Relaxed structures: LiCdBO3

Films of LiCdBO3 with (110) faces were cut to different thicknesses. Each has the bulk's composition, and bare surfaces. The in-plane lattice was held at the bulk's, and all atoms relaxed.

LiCdBO3 (P-1), relaxed in HSE06:
{"group": "P-1", "cell": {"a": 5.195, "b": 5.237, "c": 6.176, "alpha": 89.68, "beta": 67.95, "gamma": 61.02}, "sites": [["B", "2i", 0.3008, 0.9335, 0.7686], ["Cd", "2i", 0.3432, 0.7409, 0.2687], ["Li", "2i", 0.0687, 0.3631, 0.1629], ["O", "2i", 0.1266, 0.8613, 0.6834], ["O", "2i", 0.2266, 0.2234, 0.8066], ["O", "2i", 0.4594, 0.2865, 0.1788]]}

LiCdBO3 (P-1), relaxed in PBEsol:
{"group": "P-1", "cell": {"a": 5.22, "b": 5.255, "c": 6.095, "alpha": 89.63, "beta": 67.51, "gamma": 60.76}, "sites": [["B", "2i", 0.3027, 0.9328, 0.7671], ["Cd", "2i", 0.3444, 0.7418, 0.2655], ["Li", "2i", 0.0649, 0.3662, 0.1677], ["O", "2i", 0.1258, 0.8603, 0.6846], ["O", "2i", 0.2288, 0.2233, 0.8033], ["O", "2i", 0.4554, 0.2887, 0.1805]]}

The (110) surface of LiCdBO3 (P-1), 4.4 Å film, relaxed in HSE06:
12
Lattice="5.2964 0.0098 0 -2.2477 5.7569 0 0 0 16.9606" pbc="T T F"
Li 2.672 0.393 6.725
O 2.075 2.182 6.785
O 4.158 1.423 7.527
B 3.086 2.292 7.678
Cd 0.472 2.739 8.112
O 0.107 4.898 8.16
O 3.015 3.122 8.8
Cd 2.65 5.281 8.849
B 0.036 5.728 9.283
O 1.212 0.84 9.434
O 3.295 0.082 10.176
Li 2.697 1.871 10.235

The (110) surface of LiCdBO3 (P-1), 4.4 Å film, relaxed in PBEsol:
12
Lattice="5.2975 0 0 -2.2584 5.6615 0 0 0 16.9606" pbc="T T F"
Li 2.641 0.361 6.685
O 2.069 2.161 6.812
O 4.173 1.343 7.477
B 3.11 2.233 7.687
O 0.004 4.825 8.133
Cd 0.464 2.692 8.155
O 3.104 3.051 8.827
Cd 2.645 5.184 8.805
B -0.002 5.643 9.273
O 1.193 0.871 9.484
O 3.297 0.054 10.148
Li 2.726 1.854 10.275

The (110) surface of LiCdBO3 (P-1), 4.4 Å film, relaxed in r2SCAN:
12
Lattice="5.3 0.011 0 -2.2477 5.6775 0 0 0 16.9606" pbc="T T F"
Li 2.611 0.381 6.674
O 2.049 2.183 6.853
O 4.164 1.338 7.446
B 3.116 2.231 7.688
O -0.033 4.867 8.135
Cd 0.433 2.708 8.206
O 3.159 3.045 8.826
Cd 2.693 5.203 8.755
B 0.01 5.68 9.273
O 1.209 0.895 9.514
O 3.325 0.051 10.107
Li 2.763 1.853 10.287

The (110) surface of LiCdBO3 (P-1), 8.8 Å film, relaxed in HSE06:
24
Lattice="5.2964 0.0098 0 -2.2477 5.7569 0 0 0 21.341" pbc="T T F"
Li 2.364 0.222 6.972
O 1.652 1.905 7.238
O 3.945 1.29 7.329
B 2.921 2.164 7.644
O 3.215 3.223 8.48
Cd 2.449 5.249 8.516
Cd 0.166 2.672 8.614
O 0.266 4.945 8.554
B 2.156 0.007 9.634
O 0.851 0.349 9.818
Li 3.13 2.506 10.274
O 3.138 0.527 10.438
O -0.38 2.858 10.903
Li 4.924 0.889 11.067
O 1.907 3.036 11.523
B 0.602 3.378 11.707
Cd 2.592 0.713 12.727
Cd 3.358 3.903 12.825
O 0.244 4.197 12.787
O 4.839 0.173 12.861
B -0.163 1.222 13.697
O 4.11 2.105 14.012
O 1.106 1.48 14.103
Li 0.394 3.163 14.369

The (110) surface of LiCdBO3 (P-1), 8.8 Å film, relaxed in PBEsol:
24
Lattice="5.2975 0 0 -2.2584 5.6615 0 0 0 21.341" pbc="T T F"
Li 2.345 0.154 6.918
O 1.647 1.854 7.202
O 3.951 1.224 7.274
B 2.923 2.094 7.622
O 3.231 3.138 8.486
O 0.242 4.831 8.53
Cd 2.425 5.138 8.509
Cd 0.177 2.574 8.619
B -0.106 5.65 9.62
O 0.845 0.366 9.799
Li 3.13 2.463 10.271
O 3.145 0.485 10.437
O -0.392 2.837 10.904
Li 4.92 0.859 11.07
O 1.908 2.956 11.542
B 0.6 3.334 11.721
Cd 2.576 0.748 12.722
Cd 3.367 3.846 12.832
O 0.252 4.152 12.811
O 4.82 0.184 12.855
B -0.171 1.227 13.719
O 1.106 1.468 14.139
O 4.099 2.098 14.067
Li 0.408 3.168 14.423

The (110) surface of LiCdBO3 (P-1), 8.8 Å film, relaxed in r2SCAN:
24
Lattice="5.3 0.011 0 -2.2477 5.6775 0 0 0 21.341" pbc="T T F"
Li 2.365 0.173 6.904
O 1.664 1.87 7.191
O 3.963 1.248 7.299
B 2.928 2.111 7.628
O 3.213 3.144 8.507
O 0.237 4.852 8.522
Cd 2.444 5.161 8.52
Cd 0.183 2.59 8.623
B -0.088 5.677 9.608
O 0.863 0.394 9.8
Li 3.132 2.464 10.279
O 3.166 0.485 10.409
O -0.406 2.855 10.932
Li 4.929 0.886 11.062
O 1.898 2.946 11.541
B 0.601 3.34 11.733
Cd 2.578 0.75 12.718
O 4.848 0.207 12.834
Cd 3.37 3.867 12.821
O 0.276 4.165 12.819
B -0.167 1.228 13.713
O 4.098 2.103 14.042
O 1.097 1.469 14.15
Li 0.396 3.167 14.437

The (110) surface of LiCdBO3 (P-1), 13.1 Å film, relaxed in HSE06:
36
Lattice="5.2964 0.0098 0 -2.2477 5.7569 0 0 0 25.7213" pbc="T T F"
Li 2.406 0.272 6.934
O 1.648 1.914 7.258
O 3.953 1.363 7.367
B 2.899 2.199 7.703
O 0.268 4.969 8.481
Cd 2.465 5.308 8.53
Cd 0.156 2.719 8.601
O 3.146 3.244 8.566
B -0.066 5.719 9.613
O 0.89 0.241 9.907
O 3.19 0.47 10.405
Li 3.157 2.615 10.399
O -0.29 2.799 10.821
Li 4.938 0.88 11.109
O 1.902 2.974 11.762
B 0.559 3.296 11.765
Cd 2.255 0.609 12.461
O 0.07 4.086 12.803
O 0.077 0.421 12.919
Cd 3.188 3.908 13.26
B -0.413 1.211 13.956
O 3.541 1.543 13.96
Li 0.505 3.637 14.613
O 0.436 1.708 14.901
Li 2.286 1.902 15.323
O 2.253 4.047 15.316
O -0.743 4.266 15.815
B 3.262 4.555 16.108
Cd -0.01 1.788 17.121
O 2.297 1.273 17.155
Cd 0.73 4.966 17.192
O 2.927 5.305 17.24
B 2.544 2.318 18.018
O 1.489 3.154 18.354
O 3.795 2.603 18.463
Li 3.037 4.245 18.787

The (110) surface of LiCdBO3 (P-1), 13.1 Å film, relaxed in PBEsol:
36
Lattice="5.2975 0 0 -2.2584 5.6615 0 0 0 25.7213" pbc="T T F"
Li 2.379 0.194 6.876
O 1.643 1.858 7.208
O 3.959 1.286 7.299
B 2.902 2.122 7.665
O 0.242 4.844 8.456
Cd 2.435 5.177 8.499
Cd 0.168 2.594 8.605
O 3.167 3.148 8.557
B -0.092 5.604 9.586
O 0.87 0.271 9.855
O 3.18 0.431 10.399
Li 3.145 2.562 10.382
O -0.311 2.77 10.811
Li 4.919 0.83 11.095
O 1.9 2.92 11.752
B 0.549 3.245 11.765
Cd 2.249 0.612 12.45
O 0.065 4.019 12.828
O 0.074 0.41 12.893
Cd 3.187 3.817 13.272
B -0.41 1.184 13.957
O 3.536 1.509 13.969
Li 0.517 3.599 14.627
O 0.449 1.659 14.91
Li 2.291 1.867 15.34
O 2.256 3.998 15.322
O -0.731 4.158 15.866
B 3.269 4.486 16.136
Cd -0.029 1.835 17.116
O 2.269 1.281 17.164
Cd 0.743 4.913 17.222
O 2.936 5.247 17.265
B 2.534 2.307 18.057
O 1.477 3.143 18.422
O 3.793 2.571 18.514
Li 3.057 4.235 18.846

The (110) surface of LiCdBO3 (P-1), 13.1 Å film, relaxed in r2SCAN:
36
Lattice="5.3 0.011 0 -2.2477 5.6775 0 0 0 25.7213" pbc="T T F"
Li 2.404 0.204 6.875
O 1.66 1.862 7.21
O 3.971 1.302 7.33
B 2.909 2.13 7.678
O 0.245 4.861 8.461
Cd 2.464 5.198 8.517
Cd 0.179 2.607 8.62
O 3.152 3.15 8.579
B -0.067 5.625 9.588
O 0.895 0.284 9.876
O 3.207 0.43 10.383
Li 3.155 2.56 10.393
O -0.313 2.776 10.838
Li 4.929 0.849 11.099
O 1.901 2.913 11.753
B 0.559 3.254 11.773
Cd 2.249 0.616 12.448
O 0.093 4.044 12.825
O 0.054 0.401 12.896
Cd 3.198 3.84 13.273
B -0.411 1.191 13.948
O 3.546 1.544 13.968
Li 0.519 3.608 14.622
O 0.461 1.669 14.884
Li 2.292 1.896 15.328
O 2.241 4.027 15.338
O -0.747 4.161 15.845
B 3.267 4.509 16.133
O 2.296 1.307 17.142
Cd -0.031 1.839 17.102
Cd 0.736 4.936 17.205
O 2.955 5.273 17.261
B 2.539 2.326 18.043
O 1.476 3.154 18.391
O 3.788 2.594 18.511
Li 3.043 4.253 18.847
